Relaxed structures: La2TiIr4Ge3

One point defect at a time was put into La2TiIr4Ge3: Ir vacancy (site 2 of 3); Ir interstitial; H interstitial. The perfect cell has 30 atoms. Its lattice was held, and the atoms relaxed.

La2TiIr4Ge3 (P-4m2), relaxed in r2SCAN:
{"group": "P-4m2", "cell": {"a": 4.191, "c": 10.706}, "sites": [["Ge", "1b", 0.5, 0.5, 0], ["Ge", "2g", 0, 0.5, 0.6258], ["Ir", "1c", 0.5, 0.5, 0.5], ["Ir", "1d", 0, 0, 0.5], ["Ir", "2g", 0, 0.5, 0.8618], ["La", "2g", 0, 0.5, 0.2541], ["Ti", "1a", 0, 0, 0]]}

La2TiIr4Ge3 (P-4m2), relaxed in PBEsol:
{"group": "P-4m2", "cell": {"a": 4.158, "c": 10.651}, "sites": [["Ge", "1b", 0.5, 0.5, 0], ["Ge", "2g", 0, 0.5, 0.6272], ["Ir", "1c", 0.5, 0.5, 0.5], ["Ir", "1d", 0, 0, 0.5], ["Ir", "2g", 0, 0.5, 0.8616], ["La", "2g", 0, 0.5, 0.2542], ["Ti", "1a", 0, 0, 0]]}

A neutral Ir vacancy (site 2 of 3) in La2TiIr4Ge3 (P-4m2), 30-atom cell, relaxed in r2SCAN:
{"group": "C222", "cell": {"a": 5.927, "b": 17.782, "c": 10.706}, "sites": [["Ge", "2b", 0, 0.5, 0], ["Ge", "4g", 0, 0.1657, 0], ["Ge", "4k", 0.25, 0.25, 0.6292], ["Ge", "8l", 0.2392, 0.0821, 0.3833], ["Ir", "2c", 0, 0.5, 0.5], ["Ir", "4h", 0, 0.1699, 0.5], ["Ir", "4h", 0, 0.3337, 0.5], ["Ir", "4k", 0.25, 0.25, 0.866], ["Ir", "8l", 0.2478, 0.0819, 0.141], ["La", "4k", 0.25, 0.25, 0.2512], ["La", "8l", 0.2452, 0.416, 0.7401], ["Ti", "2a", 0, 0, 0], ["Ti", "4g", 0, 0.3356, 0]]}

A neutral Ir vacancy (site 2 of 3) in La2TiIr4Ge3 (P-4m2), 30-atom cell, relaxed in PBEsol:
{"group": "C222", "cell": {"a": 5.88, "b": 17.639, "c": 10.651}, "sites": [["Ge", "2b", 0, 0.5, 0], ["Ge", "4g", 0, 0.1656, 0], ["Ge", "4k", 0.25, 0.25, 0.6302], ["Ge", "8l", 0.2348, 0.0808, 0.3829], ["Ir", "2c", 0, 0.5, 0.5], ["Ir", "4h", 0, 0.1702, 0.5], ["Ir", "4h", 0, 0.3343, 0.5], ["Ir", "4k", 0.25, 0.25, 0.8655], ["Ir", "8l", 0.2472, 0.0819, 0.1419], ["La", "4k", 0.25, 0.25, 0.2519], ["La", "8l", 0.2426, 0.4158, 0.7412], ["Ti", "2a", 0, 0, 0], ["Ti", "4g", 0, 0.3356, 0]]}

A neutral Ir interstitial in La2TiIr4Ge3 (P-4m2), 30-atom cell, relaxed in r2SCAN:
31
Lattice="4.1912 -4.1912 0 4.1912 8.3825 0 0 0 10.7055" pbc="T T T"
Ti 4.161 0.023 0.058
Ge 6.272 2.065 0.08
Ti 4.19 8.298 0.058
Ir 2.065 4.059 1.445
Ir 6.287 4.262 1.445
Ir 1.921 -1.258 1.532
Ir 2.24 1.197 1.532
La 4.409 2.086 2.843
La 3.942 6.235 2.843
La 4.176 -2.126 2.915
Ge 2.08 -0.031 3.984
Ge 2.094 4.085 3.998
Ge 6.258 4.237 3.998
Ir 4.181 -0.03 5.331
Ir 6.272 2.065 5.339
Ir 8.362 4.16 5.331
Ir 2.087 2.042 5.367
Ir 4.176 4.161 5.351
Ir 6.265 6.279 5.367
Ge 4.176 -2.126 6.687
Ge 4.152 2.052 6.691
Ge 4.199 6.269 6.691
La 6.28 0.035 7.843
La 6.263 4.095 7.843
La 2.08 -0.031 7.929
Ir 4.176 -2.126 9.158
Ir 4.3 2.063 9.186
Ir 4.051 6.258 9.186
Ge 2.1 2.375 10.233
Ge 6.252 5.947 10.233
Ti 4.176 4.161 10.688

A neutral Ir interstitial in La2TiIr4Ge3 (P-4m2), 30-atom cell, relaxed in PBEsol:
31
Lattice="4.1575 -4.1575 0 4.1577 8.3152 0 0 0 10.6512" pbc="T T T"
Ti 4.118 -0.043 0.086
Ti 4.167 8.297 0.086
Ge 6.221 2.049 0.196
Ir 2.053 3.993 1.438
Ir 6.232 4.262 1.438
Ir 1.916 -1.258 1.52
Ir 2.211 1.197 1.52
La 4.366 2.066 2.836
La 3.919 6.188 2.836
La 4.142 -2.109 2.939
Ge 2.064 -0.03 3.92
Ge 2.078 4.046 3.961
Ge 6.207 4.209 3.961
Ir 4.144 -0.025 5.301
Ir 2.083 2.013 5.342
Ir 6.221 2.049 5.3
Ir 4.142 4.127 5.319
Ir 6.202 6.242 5.342
Ir 4.141 8.28 5.301
Ge 4.142 -2.109 6.654
Ge 4.139 2.034 6.673
Ge 4.146 6.22 6.673
La 2.077 4.14 7.762
La 6.208 4.115 7.762
La 2.064 -0.03 7.887
Ir 4.142 -2.109 9.121
Ir 4.396 2.037 9.148
Ir 3.889 6.217 9.148
Ge 2.148 2.326 10.134
Ge 6.137 5.928 10.134
Ti 4.142 4.127 10.625

A neutral H interstitial in La2TiIr4Ge3 (P-4m2), 30-atom cell, relaxed in r2SCAN:
31
Lattice="4.1912 -4.1912 0 4.1912 8.3825 0 0 0 10.7055" pbc="T T T"
Ti 4.069 4.193 0.044
Ir 2.095 -0.009 1.447
Ir 6.183 0.017 1.489
Ir 6.217 4.184 1.46
H 7.94 4.179 1.766
La 4.164 -2.072 2.736
La 4.124 2.124 2.708
La 4.159 6.234 2.722
Ge 2.04 -0.004 3.989
Ge 6.23 0.015 4.011
Ge 6.221 4.182 4.003
Ir 4.13 0.002 5.347
Ir 2.041 2.096 5.341
Ir 8.326 4.188 5.33
Ir 6.226 6.283 5.342
Ir 6.229 2.101 5.355
Ir 4.131 4.197 5.367
Ge 4.133 -2.107 6.682
Ge 4.139 2.099 6.694
Ge 4.134 6.3 6.7
La 2.06 -0.001 7.937
La 6.224 0 7.963
La 6.227 4.196 8.002
Ir 4.143 -2.1 9.198
Ir 4.124 2.109 9.214
Ir 4.137 6.279 9.222
Ti 0.044 -0.014 10.645
Ti 4.123 0.008 10.675
Ge 2.032 2.106 10.699
Ge 6.212 2.107 10.693
Ge 6.243 6.263 10.693

A neutral H interstitial in La2TiIr4Ge3 (P-4m2), 30-atom cell, relaxed in PBEsol:
31
Lattice="4.1575 -4.1575 0 4.1577 8.3152 0 0 0 10.6512" pbc="T T T"
Ti 4.054 4.153 0.037
Ir 2.052 -0.004 1.443
Ir 6.144 0.013 1.484
Ir 6.182 4.15 1.453
H 7.936 4.149 1.768
La 4.124 -2.045 2.725
La 4.092 2.099 2.696
La 4.121 6.18 2.71
Ge 2.021 -0.001 3.954
Ge 6.18 0.012 3.978
Ge 6.176 4.147 3.963
Ir 4.095 0.003 5.323
Ir 2.025 2.079 5.316
Ir 6.178 2.083 5.327
Ir 4.101 4.161 5.337
Ir 8.259 4.155 5.302
Ir 6.176 6.233 5.312
Ge 4.099 -2.09 6.661
Ge 4.104 2.081 6.677
Ge 4.1 6.25 6.676
La 2.039 -0.002 7.904
La 6.176 0 7.927
La 6.173 4.163 7.951
Ir 4.101 -2.071 9.149
Ir 4.091 2.087 9.17
Ir 4.1 6.221 9.166
Ti 0.013 -0.007 10.575
Ti 4.084 0.009 10.638
Ge 2.01 2.091 10.643
Ge 6.168 2.084 10.64
Ge 6.184 6.219 10.64
